Relaxed structures: Sr2HfRuO6

The amount of N in Sr2HfRuO6 was varied, by putting it in place of one O atom (4-fold site) in cells of 20 and 10 atoms. In each cell the atoms and the lattice relaxed.

Sr2HfRuO6 (I4/m), spin-polarized, relaxed in LAK (VASP):
{"group": "I4/m", "cell": {"a": 5.677, "c": 8.183}, "sites": [["Hf", "2a", 0, 0, 0], ["O", "4e", 0, 0, 0.2519], ["O", "8h", 0.2054, 0.2871, 0.5], ["Ru", "2b", 0, 0, 0.5], ["Sr", "4d", 0, 0.5, 0.25]]}

N substituting for O (4-fold site) in Sr2HfRuO6 (I4/m), 8.33% N, spin-polarized, relaxed in PBEsol (VASP):
20
Lattice="0.0047 5.6168 0 5.6302 0.0047 0 0 0 -8.0414" pbc="T T T"
O 2.816 2.817 -6.077
Sr 2.864 0.018 -6.047
O 5.607 0.021 -6.013
Sr 5.628 2.796 -6.023
O 4.045 1.153 -4.021
O 1.176 1.596 -4.021
Hf 2.832 2.788 -4.021
O 4.421 4.036 -4.021
N 1.494 4.457 -4.021
Ru 0.085 5.549 -4.021
Sr 2.864 0.018 -1.994
O 5.607 0.021 -2.029
O 2.816 2.817 -1.964
Sr 5.628 2.796 -2.019
Hf 0.006 0.006 0
O 1.652 1.234 0
O 4.408 1.649 0
Ru 2.811 2.824 0
O 1.226 3.984 0
O 3.983 4.405 0

N substituting for O (4-fold site) in Sr2HfRuO6 (I4/m), 16.7% N, spin-polarized, relaxed in PBEsol (VASP):
10
Lattice="5.6378 0.0068 0 0.007 5.6154 0 2.8154 -2.8043 4.0336" pbc="T T T"
O 1.616 1.236 0
N 4.316 1.671 0
Ru 2.894 2.76 0
O 1.228 3.959 0
O 3.985 4.425 0
Hf 0.032 5.594 0
Sr 2.867 0.001 1.994
O 5.613 0.022 2.042
O 2.798 2.827 1.992
Sr 5.69 2.812 2.04

N substituting for O (4-fold site) in Sr2HfRuO6 (I4/m), 16.7% N, spin-polarized, relaxed in LAK (VASP) (doubtful):
10
Lattice="5.7501 -0.0554 0 -0.055 5.7309 0 2.9025 -2.8931 4.0673" pbc="T T T"
O 1.652 1.227 0
N 4.4 1.66 0
Ru 2.936 2.778 0
O 1.135 4.058 0
O 3.998 4.48 0
Hf -0.012 5.688 0
Sr 2.937 -0.039 2.013
O 2.822 2.863 2.005
O 5.725 -0.03 2.063
Sr 5.785 2.799 2.054

N substituting for O (4-fold site) in Sr2HfRuO6 (I4/m), 16.7% N, spin-polarized, relaxed in PBE (SIESTA):
10
Lattice="5.7165 0.0025 0 0.0026 5.6951 0 2.8569 -2.8463 4.0894" pbc="T T T"
O 1.639 1.246 0
N 4.374 1.691 0
Ru 2.938 2.796 0
O 1.222 4.012 0
O 4.029 4.497 0
Hf 0.04 5.661 0
Sr 2.914 -0.004 2.02
O 2.833 2.872 2.022
O 5.69 0.026 2.067
Sr 5.774 2.845 2.069
